BaAgZnAl2 (Imm2)

BaAgZnAl2 was built from SrAgZnAl2 (Imm2) by replacing Sr by Ba.

Our DFT code relaxed the cell in PBEsol, with our DFT code's soft PAW datasets, plane waves to 420 eV, Gaussian smearing of 0.1 eV.

Computing times, on virtual CPUs of a shared AMD EPYC server
Method | k-points | One run
PBEsol (our DFT code) | 9×9×9 | 63 s on 1 CPU
r2SCAN (our DFT code) | 9×9×9 | 90 s on 1 CPU
HSE06 (our DFT code) | 7×7×7 | 74 s on 4 CPUs
HSE12s+SOC (our DFT code) | 7×7×7 | 3.3 min on 12 CPUs
One run is the wall time to compute the 5-atom cell from scratch, at fixed geometry with those k-points, plus any analysis of its bands, orbitals and charges, which differs between methods.

The plasma energy is the unscreened one, from the bands' slopes on the Fermi surface, which was sampled on a fine grid of its own, and not on the k-mesh. It is not the plasmon's energy, which is shifted by transitions between bands. Among metals that have been measured, Drude fits to optical data mostly come within 10% of such values for simple and noble metals. They are up to about 40% lower for transition metals and their compounds, and lower still for strongly correlated ones. The mean over directions is a root mean square. The product ρλ of resistivity and mean free path follows from the Fermi surface alone, which was sampled on a fine grid of its own, and not on the k-mesh. It assumes one mean free path λ for all electrons, and gives neither ρ nor λ by itself. The smaller it is, the less resistivity a thin film's or wire's surfaces add. As a guide to real films it is rough: among metals that have been measured, fits to resistivity against thickness match it for some, and are larger for most, at times tenfold. The mean over directions is a harmonic one.

Property | PBEsol
Formation energy (eV/atom) | −0.212
Volume per atom (Å³) | 22.45
Drude plasma energy (mean over directions), in eV | 4.53
Resistivity times mean free path, ρλ (mean over directions), in 10⁻¹⁶ Ω m² | 13.4

It has no band gap in PBEsol. It has none in HSE06 or HSE12s+SOC either. BEEF-vdW in the program VASP disagrees on the volume per atom, giving 24.04 Å³.

At 0 K, PBEsol finds an imaginary vibration in a supercell of 135 atoms, which may only come from too few k-points.

Orthorhombic, Imm2 (No. 44), with a = 4.563 Å, b = 4.581 Å, c = 10.741 Å
Al 2a (0, 0, 0.3747), 2b (0, 1/2, 0.2429)
Zn 2a (0, 0, 0.6188)
Ba 2a (0, 0, 0.9975)
Ag 2b (1/2, 0, 0.2512)